Relaxed structures: Sn3Ge3Se5Te

In Sn3Ge3Se5Te, one Sn atom in 9 (site 2 of 3) was replaced by Sb, Pb or Bi. All runs used one cell of 36 atoms, in which the atoms and the lattice relaxed.

Sn3Ge3Se5Te (P3m1), relaxed in r2SCAN (VASP):
{"group": "P3m1", "cell": {"a": 4.107, "c": 21.963}, "sites": [["Ge", "1b", "1/3", "2/3", 0.8371], ["Ge", "1c", "2/3", "1/3", 0.165], ["Ge", "1c", "2/3", "1/3", 0.6849], ["Se", "1a", 0, 0, 0.7425], ["Se", "1b", "1/3", "2/3", 0.0696], ["Se", "1b", "1/3", "2/3", 0.5895], ["Se", "1c", "2/3", "1/3", 0.4146], ["Se", "1c", "2/3", "1/3", 0.8953], ["Sn", "1a", 0, 0, 0.001], ["Sn", "1a", 0, 0, 0.521], ["Sn", "1b", "1/3", "2/3", 0.3463], ["Te", "1a", 0, 0, 0.2333]]}

Sn3Ge3Se5Te (P3m1), relaxed in PBEsol (VASP):
{"group": "P3m1", "cell": {"a": 4.099, "c": 20.525}, "sites": [["Ge", "1b", "1/3", "2/3", 0.8326], ["Ge", "1c", "2/3", "1/3", 0.1589], ["Ge", "1c", "2/3", "1/3", 0.681], ["Se", "1a", 0, 0, 0.7469], ["Se", "1b", "1/3", "2/3", 0.0739], ["Se", "1b", "1/3", "2/3", 0.5952], ["Se", "1c", "2/3", "1/3", 0.4205], ["Se", "1c", "2/3", "1/3", 0.8991], ["Sn", "1a", 0, 0, 0.5174], ["Sn", "1a", 0, 0, 0.9961], ["Sn", "1b", "1/3", "2/3", 0.3427], ["Te", "1a", 0, 0, 0.2357]]}

Sb substituting for Sn (site 2 of 3) in Sn3Ge3Se5Te (P3m1), 1 in 9, relaxed in r2SCAN (VASP):
{"group": "P31m", "cell": {"a": 7.043, "c": 22.283}, "sites": [["Ge", "1a", 0, 0, 0.1626], ["Ge", "2b", "1/3", "2/3", 0.1627], ["Ge", "3c", 0, 0.3333, 0.314], ["Ge", "3c", 0, 0.3334, 0.8369], ["Sb", "1a", 0, 0, 0.6543], ["Se", "1a", 0, 0, 0.4099], ["Se", "1a", 0, 0, 0.9295], ["Se", "2b", "1/3", "2/3", 0.4079], ["Se", "2b", "1/3", "2/3", 0.9302], ["Se", "3c", 0, 0.3276, 0.5867], ["Se", "3c", 0, 0.3334, 0.1042], ["Se", "3c", 0, 0.6663, 0.2559], ["Sn", "2b", "1/3", "2/3", 0.6571], ["Sn", "3c", 0, 0.6634, 0.4777], ["Sn", "3c", 0, 0.6669, 0.9994], ["Te", "3c", 0, 0.6691, 0.7677]]}

Sb substituting for Sn (site 2 of 3) in Sn3Ge3Se5Te (P3m1), 1 in 9, relaxed in PBEsol (VASP):
{"group": "P31m", "cell": {"a": 7.023, "c": 20.781}, "sites": [["Ge", "1a", 0, 0, 0.1687], ["Ge", "2b", "1/3", "2/3", 0.1682], ["Ge", "3c", 0, 0.3323, 0.8427], ["Ge", "3c", 0, 0.3327, 0.3194], ["Sb", "1a", 0, 0, 0.6596], ["Se", "1a", 0, 0, 0.4036], ["Se", "1a", 0, 0, 0.9246], ["Se", "2b", "1/3", "2/3", 0.4028], ["Se", "2b", "1/3", "2/3", 0.925], ["Se", "3c", 0, 0.3289, 0.5792], ["Se", "3c", 0, 0.3334, 0.1001], ["Se", "3c", 0, 0.6673, 0.2516], ["Sn", "2b", "1/3", "2/3", 0.6588], ["Sn", "3c", 0, 0.6647, 0.4828], ["Sn", "3c", 0, 0.6662, 0.0053], ["Te", "3c", 0, 0.6695, 0.7635]]}

Pb substituting for Sn (site 2 of 3) in Sn3Ge3Se5Te (P3m1), 1 in 9, relaxed in r2SCAN (VASP):
{"group": "P31m", "cell": {"a": 7.121, "c": 22.029}, "sites": [["Ge", "1a", 0, 0, 0.1632], ["Ge", "2b", "1/3", "2/3", 0.163], ["Ge", "3c", 0, 0.3311, 0.3144], ["Ge", "3c", 0, 0.3317, 0.8373], ["Pb", "1a", 0, 0, 0.6551], ["Se", "1a", 0, 0, 0.4072], ["Se", "1a", 0, 0, 0.9311], ["Se", "2b", "1/3", "2/3", 0.4099], ["Se", "2b", "1/3", "2/3", 0.9321], ["Se", "3c", 0, 0.334, 0.1051], ["Se", "3c", 0, 0.3426, 0.5832], ["Se", "3c", 0, 0.6676, 0.2569], ["Sn", "2b", "1/3", "2/3", 0.6514], ["Sn", "3c", 0, 0.6667, 0.0001], ["Sn", "3c", 0, 0.6689, 0.4773], ["Te", "3c", 0, 0.6669, 0.7693]]}

Pb substituting for Sn (site 2 of 3) in Sn3Ge3Se5Te (P3m1), 1 in 9, relaxed in PBEsol (VASP):
{"group": "P31m", "cell": {"a": 7.107, "c": 20.569}, "sites": [["Ge", "1a", 0, 0, 0.1676], ["Ge", "2b", "1/3", "2/3", 0.1674], ["Ge", "3c", 0, 0.3307, 0.8424], ["Ge", "3c", 0, 0.3322, 0.3185], ["Pb", "1a", 0, 0, 0.658], ["Se", "1a", 0, 0, 0.4027], ["Se", "1a", 0, 0, 0.927], ["Se", "2b", "1/3", "2/3", 0.4045], ["Se", "2b", "1/3", "2/3", 0.9271], ["Se", "3c", 0, 0.3337, 0.1012], ["Se", "3c", 0, 0.3414, 0.5778], ["Se", "3c", 0, 0.6669, 0.2528], ["Sn", "2b", "1/3", "2/3", 0.6561], ["Sn", "3c", 0, 0.6659, 0.0046], ["Sn", "3c", 0, 0.6683, 0.4814], ["Te", "3c", 0, 0.6642, 0.7661]]}

Bi substituting for Sn (site 2 of 3) in Sn3Ge3Se5Te (P3m1), 1 in 9, relaxed in r2SCAN (VASP):
{"group": "P31m", "cell": {"a": 7.058, "c": 22.23}, "sites": [["Bi", "1a", 0, 0, 0.6574], ["Ge", "1a", 0, 0, 0.1634], ["Ge", "2b", "1/3", "2/3", 0.1629], ["Ge", "3c", 0, 0.3306, 0.8383], ["Ge", "3c", 0, 0.3321, 0.3141], ["Se", "1a", 0, 0, 0.408], ["Se", "1a", 0, 0, 0.9292], ["Se", "2b", "1/3", "2/3", 0.4079], ["Se", "2b", "1/3", "2/3", 0.9316], ["Se", "3c", 0, 0.3341, 0.1044], ["Se", "3c", 0, 0.3357, 0.584], ["Se", "3c", 0, 0.6672, 0.2558], ["Sn", "2b", "1/3", "2/3", 0.654], ["Sn", "3c", 0, 0.6651, 0.4773], ["Sn", "3c", 0, 0.6667, 0.0004], ["Te", "3c", 0, 0.6696, 0.7688]]}

Bi substituting for Sn (site 2 of 3) in Sn3Ge3Se5Te (P3m1), 1 in 9, relaxed in PBEsol (VASP):
{"group": "P31m", "cell": {"a": 7.032, "c": 20.821}, "sites": [["Bi", "1a", 0, 0, 0.6608], ["Ge", "1a", 0, 0, 0.1688], ["Ge", "2b", "1/3", "2/3", 0.1683], ["Ge", "3c", 0, 0.3293, 0.8444], ["Ge", "3c", 0, 0.3328, 0.3189], ["Se", "1a", 0, 0, 0.4018], ["Se", "1a", 0, 0, 0.9256], ["Se", "2b", "1/3", "2/3", 0.402], ["Se", "2b", "1/3", "2/3", 0.926], ["Se", "3c", 0, 0.3336, 0.1002], ["Se", "3c", 0, 0.3352, 0.5773], ["Se", "3c", 0, 0.6673, 0.2512], ["Sn", "2b", "1/3", "2/3", 0.6577], ["Sn", "3c", 0, 0.6652, 0.0061], ["Sn", "3c", 0, 0.6664, 0.4816], ["Te", "3c", 0, 0.6666, 0.7654]]}
